Relaxed structures: FeCo7Ni2

In FeCo7Ni2, one Co atom in 21 (next to 9 Co, 1 Fe and 2 Ni) was replaced by Mn, Ru or Au. All runs used one cell of 30 atoms, in which the atoms and the lattice relaxed.

FeCo7Ni2 (P-1), spin-polarized, relaxed in r2SCAN:
{"group": "P-1", "cell": {"a": 4.297, "b": 4.311, "c": 6.548, "alpha": 70.8, "beta": 71.01, "gamma": 80.6}, "sites": [["Co", "1h", 0.5, 0.5, 0.5], ["Co", "2i", 0.0016, 0.2022, 0.5954], ["Co", "2i", 0.4935, 0.101, 0.3019], ["Co", "2i", 0.4988, 0.3074, 0.898], ["Fe", "1a", 0, 0, 0], ["Ni", "2i", 0.0011, 0.6016, 0.7996]]}

FeCo7Ni2 (P-1), spin-polarized, relaxed in PBEsol:
{"group": "P-1", "cell": {"a": 4.256, "b": 4.259, "c": 6.496, "alpha": 102.57, "beta": 109.1, "gamma": 99.71}, "sites": [["Co", "1g", 0, 0.5, 0.5], ["Co", "2i", 0.2026, 0.0992, 0.6989], ["Co", "2i", 0.4012, 0.6965, 0.8986], ["Co", "2i", 0.4038, 0.2019, 0.4044], ["Fe", "1a", 0, 0, 0], ["Ni", "2i", 0.1995, 0.601, 0.2006]]}

Mn substituting for Co (next to 9 Co, 1 Fe and 2 Ni) in FeCo7Ni2 (P-1), 1 in 21, spin-polarized, relaxed in r2SCAN:
30
Lattice="2.1562 -1.7945 -5.9268 -5.0389 4.2178 -0.0059 2.9054 8.5295 -0.0275" pbc="T T T"
Fe 0.715 6.676 -5.893
Co 2.199 4.764 -5.35
Co -2.122 4.738 -5.342
Co 1.511 9.035 -5.315
Ni -0.704 2.8 -4.763
Ni 2.909 7.074 -4.759
Ni -1.443 7.029 -4.749
Co -0.714 9.31 -4.226
Co 0.724 0.863 -4.127
Co 0.003 5.089 -4.133
Co -2.861 3.189 -3.608
Co 1.436 3.188 -3.542
Co 0.71 7.458 -3.522
Co -1.403 1.227 -2.982
Co -2.157 5.47 -2.968
Co 2.135 5.498 -3.015
Co -0.727 3.513 -2.407
Co -1.458 7.744 -2.411
Co 2.873 7.858 -2.445
Co 0.742 1.615 -1.785
Co 0.003 5.867 -1.809
Mn -0.682 10.126 -1.829
Ni -2.863 3.898 -1.206
Ni 1.444 3.913 -1.2
Ni 0.727 8.141 -1.196
Co -1.386 1.918 -0.558
Co -2.174 6.181 -0.612
Co 2.125 6.175 -0.619
Fe -2.11 12.688 -0.06
Fe -0.708 4.253 -0.013

Mn substituting for Co (next to 9 Co, 1 Fe and 2 Ni) in FeCo7Ni2 (P-1), 1 in 21, spin-polarized, relaxed in PBEsol:
30
Lattice="2.1237 -1.7859 -5.8802 -4.9873 4.1875 -0.0117 2.8215 8.4037 -0.0161" pbc="T T T"
Fe 0.668 6.591 -5.867
Co -2.143 4.669 -5.304
Co 2.119 4.68 -5.298
Co 1.41 8.885 -5.287
Ni -0.723 2.761 -4.718
Ni -1.457 6.953 -4.716
Ni 2.817 6.967 -4.716
Co -0.745 9.218 -4.162
Co 0.709 0.841 -4.109
Co -0.02 5.033 -4.112
Co -2.853 3.138 -3.545
Co 1.397 3.136 -3.51
Co 0.666 7.341 -3.506
Co -1.403 1.202 -2.962
Co -2.153 5.4 -2.952
Co 2.094 5.408 -2.968
Co -0.738 3.465 -2.386
Co -1.465 7.657 -2.394
Co 2.799 7.708 -2.406
Co 0.705 1.575 -1.772
Co -0.025 5.777 -1.784
Mn -0.731 9.983 -1.799
Ni 1.407 3.85 -1.19
Ni -2.848 3.85 -1.195
Ni 0.681 8.039 -1.19
Co -1.404 1.927 -0.579
Co -2.16 6.129 -0.608
Co 2.085 6.114 -0.6
Fe -0.72 4.198 -0.012
Fe -2.156 12.57 -0.041

Ru substituting for Co (next to 9 Co, 1 Fe and 2 Ni) in FeCo7Ni2 (P-1), 1 in 21, spin-polarized, relaxed in r2SCAN:
30
Lattice="2.1673 -1.8079 -5.9375 -5.053 4.2319 0.0036 2.8946 8.5355 -0.0193" pbc="T T T"
Fe 1.452 2.456 -5.942
Fe 0.713 6.671 -5.895
Co -2.122 4.752 -5.347
Co 2.191 4.76 -5.341
Co 1.499 9.039 -5.31
Ni -0.706 2.802 -4.757
Ni 2.907 7.072 -4.758
Ni -1.446 7.039 -4.749
Co -0.727 9.323 -4.209
Co 0.732 0.849 -4.148
Co -0.012 5.086 -4.139
Co -2.869 3.19 -3.578
Co 1.442 3.175 -3.542
Co 0.713 7.45 -3.529
Co -1.415 1.227 -2.976
Co -2.164 5.465 -2.976
Co 2.119 5.494 -3.008
Co -0.718 3.522 -2.404
Co -1.463 7.752 -2.413
Co 2.87 7.855 -2.439
Co 0.744 1.616 -1.793
Co -0.004 5.87 -1.805
Ru -0.719 10.123 -1.812
Ni -2.871 3.912 -1.192
Ni 1.439 3.912 -1.198
Ni 0.732 8.138 -1.183
Co -1.415 1.928 -0.573
Co -2.183 6.195 -0.613
Co 2.111 6.192 -0.611
Fe -2.14 12.738 -0.029

Ru substituting for Co (next to 9 Co, 1 Fe and 2 Ni) in FeCo7Ni2 (P-1), 1 in 21, spin-polarized, relaxed in PBEsol:
30
Lattice="2.1341 -1.8035 -5.894 -5.001 4.2067 -0.0012 2.8142 8.4242 -0.0049" pbc="T T T"
Fe 0.666 6.596 -5.864
Co -2.138 4.684 -5.307
Co 2.11 4.681 -5.294
Co 1.398 8.903 -5.27
Ni -0.721 2.768 -4.716
Ni -1.463 6.968 -4.714
Ni 2.817 6.976 -4.716
Co -0.756 9.236 -4.157
Co 0.716 0.833 -4.125
Co -0.034 5.036 -4.116
Co 1.402 3.135 -3.512
Co -2.859 3.155 -3.541
Co 0.671 7.348 -3.509
Co -1.408 1.208 -2.958
Co -2.163 5.407 -2.954
Co 2.075 5.414 -2.971
Co -0.728 3.48 -2.386
Co -1.472 7.662 -2.391
Co 2.797 7.724 -2.399
Co 0.706 1.581 -1.776
Co -0.034 5.783 -1.778
Ru -0.764 9.996 -1.776
Ni -2.852 3.88 -1.182
Ni 1.404 3.856 -1.187
Ni 0.686 8.044 -1.176
Co -1.411 1.938 -0.579
Co 2.069 6.137 -0.59
Co -2.171 6.152 -0.6
Fe -4.992 4.2 -0.005
Fe -0.723 4.211 -0.003

Au substituting for Co (next to 9 Co, 1 Fe and 2 Ni) in FeCo7Ni2 (P-1), 1 in 21, spin-polarized, relaxed in r2SCAN:
30
Lattice="2.1453 -1.7755 -5.9631 -5.0651 4.2187 -0.0385 2.9145 8.5246 -0.0446" pbc="T T T"
Fe 1.448 2.465 -5.988
Fe 0.684 6.687 -5.946
Co -2.122 4.758 -5.403
Co 2.157 4.78 -5.383
Co 1.485 9.042 -5.339
Ni -0.712 2.82 -4.81
Ni -1.469 7.047 -4.82
Ni 2.895 7.083 -4.818
Co -0.737 9.331 -4.307
Co 0.726 0.86 -4.179
Co -0.035 5.094 -4.197
Co -2.888 3.207 -3.68
Co 1.427 3.181 -3.57
Co 0.714 7.445 -3.577
Co 2.11 5.496 -3.053
Co -1.394 1.23 -3.02
Co -2.189 5.471 -3.032
Co -0.722 3.543 -2.457
Co -1.483 7.718 -2.486
Co 2.868 7.869 -2.505
Au -0.722 10.105 -1.85
Co 0.74 1.636 -1.801
Co -0.019 5.855 -1.847
Ni -2.857 3.941 -1.23
Ni 1.445 3.906 -1.216
Ni 0.749 8.113 -1.215
Co -2.185 6.176 -0.654
Co -1.392 1.955 -0.586
Co 2.069 6.201 -0.615
Fe -2.133 12.725 -0.108

Au substituting for Co (next to 9 Co, 1 Fe and 2 Ni) in FeCo7Ni2 (P-1), 1 in 21, spin-polarized, relaxed in PBEsol:
30
Lattice="2.1398 -1.8017 -5.9193 -5.0183 4.214 -0.0061 2.8289 8.4448 -0.0111" pbc="T T T"
Fe 1.422 2.427 -5.923
Fe 0.659 6.595 -5.859
Co -2.143 4.697 -5.338
Co 2.108 4.694 -5.318
Co 1.404 8.932 -5.267
Ni -0.718 2.781 -4.743
Ni -1.472 6.983 -4.739
Ni 2.829 7 -4.741
Co -0.759 9.263 -4.227
Co 0.726 0.843 -4.145
Co -0.043 5.046 -4.129
Co -2.854 3.193 -3.609
Co 1.4 3.141 -3.529
Co 0.668 7.371 -3.522
Co -1.37 1.203 -3
Co -2.171 5.426 -2.972
Co 2.048 5.425 -3.008
Co -0.729 3.486 -2.398
Co -1.495 7.645 -2.413
Co 2.794 7.773 -2.43
Co 0.716 1.592 -1.784
Co -0.042 5.79 -1.791
Au -0.755 10.013 -1.791
Ni -2.843 3.919 -1.187
Ni 1.415 3.868 -1.197
Ni 0.704 8.038 -1.172
Co -1.363 1.956 -0.562
Co -2.183 6.156 -0.607
Co 2.038 6.155 -0.578
Fe -5.003 4.208 -0.019
